Ti4In (Immm)

The starting structure is a calculated one from the Alexandria database (agm003297170).

How was it computed?
The geometry is from r2SCAN (VASP, 450 eV cutoff) under symmetry constraints. Single-point runs followed with v2-sregTM (VASP). Values from PBEsol (VASP) and the machine-learned potential PET-OMat-S follow a separate relaxation.

Computing times, on virtual CPUs of a shared Intel Xeon server
Method | k-points | One run
r2SCAN (VASP) | 11×11×11 | not given
r2SCAN (GPAW) | 11×11×11 | 27 min on 8 CPUs
PBEsol (VASP) | 11×11×11 | not given
v2-sregTM (VASP) | 11×11×11 | not given
rSCAN (VASP) | 11×11×11 | not given
PET-OMat-S | n/a | under 1 s on 1 CPU
One run is the wall time to compute the 5-atom cell from scratch, at fixed geometry with those k-points, plus any analysis of its bands, orbitals and charges, which differs between methods.

v2-sregTM is a simplified and regularised form of Tao and Mo's meta-GGA. The density of states is a broadened average over interpolated bands, and can be 20% or more from the value at the Fermi level itself.

Where are the atoms?
The crystal is orthorhombic, Immm (No. 71), with a = 3.069 Å, b = 3.935 Å, c = 14.987 Å. Its sites are Ti 4i (0, 0, 0.2066), 4i (0, 0, 0.3945); In 2a (0, 0, 0).

What does the calculation predict?
Formation energy (eV/atom): r2SCAN gives −0.114, PBEsol gives −0.095, PET-OMat-S gives −0.079
Volume per atom (Å³): r2SCAN gives 18.10, PBEsol gives 17.49, PET-OMat-S gives 18.23
Bulk modulus (GPa): PET-OMat-S gives 99
Density of states within 0.4 eV of E_F (states/eV per atom): r2SCAN gives 1.14, PBEsol gives 1.31, v2-sregTM gives 1.24

It has no band gap in r2SCAN, and the states at the Fermi level are mainly Ti d.

What is known of its stability?
At 0 K, PET-OMat-S finds no imaginary vibration in a supercell of 40 atoms.